Crystal record: ScTiAs2 (C2/m)

This crystal was modelled from ScAs (P63/mmc) by replacing 50% of the Sc by Ti in an ordered pattern.

Structure relaxed by r2SCAN in the program VASP. Relaxed separately: PBEsol (Quantum ESPRESSO) and the machine-learned potential PET-MAD-S 1.6.

Computing times, on virtual CPUs of a shared Intel Xeon server
Method | k-points | One run
r2SCAN (VASP) | 7×7×7 | not given
PBEsol (Quantum ESPRESSO) | 7×7×7 | 7.8 min on 16 CPUs
PET-MAD-S 1.6 | n/a | under 1 s on 1 CPU
One run is the wall time to compute the 16-atom cell from scratch, at fixed geometry with those k-points, plus any analysis of its bands, orbitals and charges, which differs between methods.

The density of states is a broadened average over interpolated bands, and can be 20% or more from the value at the Fermi level itself.

data_ScTiAs2
_symmetry_space_group_name_H-M 'C2/m'
_symmetry_Int_Tables_number 12
_cell_length_a 25.819
_cell_length_b 3.742
_cell_length_c 6.497
_cell_angle_alpha 90
_cell_angle_beta 104.56
_cell_angle_gamma 90
loop_
_atom_site_label
_atom_site_fract_x
_atom_site_fract_y
_atom_site_fract_z
Ti1 0.0589 0 0.7255
Sc1 0.5614 0 0.2295
Ti2 0.3107 0 0.6421
Sc2 0.81 0 0.1423
As1 0.2484 0 0.2618
As2 0 0 0
As3 0 0.5 0.5
As4 0.1268 0 0.4624
As5 0.377 0 0.0466

Property | r2SCAN | PBEsol | PET-MAD-S 1.6
Formation energy (eV/atom) | −1.280 | −1.145 | −1.273
Volume per atom (Å³) | 18.99 | 18.36 | 19.09
Bulk modulus (GPa) | n/a | n/a | 93
Density of states within 0.4 eV of E_F (states/eV per atom) | 0.49 | 0.49 | n/a

It has no band gap in r2SCAN, and the states at the Fermi level are mainly Ti d and Sc d.

At 0 K, PET-MAD-S 1.6 finds no imaginary vibration in a supercell of 64 atoms. Its r2SCAN energy of mixing from ScAs and TiAs in the P63/mmc structure is +43 meV/atom.